Relaxed structures: W2GeSi3

Hydrostatic pressure was applied to W2GeSi3. The atoms and the lattice relaxed at each pressure.

W2GeSi3 (Cmmm), at 2.5 GPa, relaxed in PBEsol:
{"group": "Cmmm", "cell": {"a": 4.55, "b": 7.88, "c": 9.102}, "sites": [["Ge", "4i", 0, 0.3337, 0], ["Si", "4j", 0, 0.3345, 0.5], ["Si", "8n", 0, 0.1639, 0.2532], ["W", "2a", 0, 0, 0], ["W", "2d", 0, 0, 0.5], ["W", "4l", 0, 0.5, 0.2543]]}

W2GeSi3 (Cmmm), at 5 GPa, relaxed in PBEsol:
{"group": "Cmmm", "cell": {"a": 4.533, "b": 7.856, "c": 9.068}, "sites": [["Ge", "4i", 0, 0.3335, 0], ["Si", "4j", 0, 0.3344, 0.5], ["Si", "8n", 0, 0.1641, 0.2532], ["W", "2a", 0, 0, 0], ["W", "2d", 0, 0, 0.5], ["W", "4l", 0, 0.5, 0.2542]]}

W2GeSi3 (Cmmm), at 7.5 GPa, relaxed in PBEsol:
{"group": "Cmmm", "cell": {"a": 4.517, "b": 7.833, "c": 9.036}, "sites": [["Ge", "4i", 0, 0.3334, 0], ["Si", "4j", 0, 0.3342, 0.5], ["Si", "8n", 0, 0.1642, 0.2532], ["W", "2a", 0, 0, 0], ["W", "2d", 0, 0, 0.5], ["W", "4l", 0, 0.5, 0.2542]]}
